Y2Rh2Sb (Immm)

This crystal was modelled from La2Rh2Sb (Immm) by replacing La by Y.

How was it computed?
r2SCAN: meta-GGA DFT, gave the structure
PBEsol: plane-wave DFT, relaxed for itself

Computing times, on virtual CPUs of a shared AMD EPYC server
Method | k-points | One run
r2SCAN | 10×10×10 | 49 s on 1 CPU
PBEsol | 10×10×10 | 44 s on 1 CPU
r2SCAN+SOC | 10×10×10 | 65 s on 2 CPUs
HSE06 | 8×8×8 | 72 s on 6 CPUs
HISS+SOC | 8×8×8 | 3 min on 16 CPUs
One run is the wall time to compute the 5-atom cell from scratch, at fixed geometry with those k-points, plus any analysis of its bands, orbitals and charges, which differs between methods.

The plasma energy is the unscreened one, from the bands' slopes on the Fermi surface, which was sampled on a fine grid of its own, and not on the k-mesh. It is not the plasmon's energy, which is shifted by transitions between bands. Among metals that have been measured, Drude fits to optical data mostly come within 10% of such values for simple and noble metals. They are up to about 40% lower for transition metals and their compounds, and lower still for strongly correlated ones. The mean over directions is a root mean square. The resistivity is only the part that phonons cause in a perfect, ordered crystal, by the Boltzmann equation with harmonic phonons and no thermal expansion. In tests, half of 74 compounds measured 1.1 to 2 times r2SCAN's value, or 1.2 to 2.1 times PBEsol's, in part from their defects. A quarter measured more, carbides often several times as much, and a few about a third less than was computed. The mean over directions is the inverse of the mean conductivity, and is near a polycrystal's value.

Where are the atoms?
Orthorhombic, Immm (No. 71), with a = 4.408 Å, b = 5.794 Å, c = 8.263 Å
Rh 4g (0, 0.271, 0)
Sb 2b (1/2, 0, 0)
Y 4i (0, 0, 0.296)

What is known of its stability?
At 0 K, r2SCAN finds no imaginary vibration in a supercell of 320 atoms.

What does the calculation predict?
Formation energy (eV/atom): r2SCAN gives −0.999, PBEsol gives −0.913
Volume per atom (Å³): r2SCAN gives 21.10, PBEsol gives 20.57
Resistivity from phonons at 300 K (mean over directions), in μΩ cm: r2SCAN gives 33.3, PBEsol gives 32.3
Drude plasma energy (mean over directions), in eV: r2SCAN gives 3.64, PBEsol gives 3.67

It has no band gap in r2SCAN, and the states at the Fermi level are mainly Y d and Rh d. It has none in HSE06 or HISS+SOC either.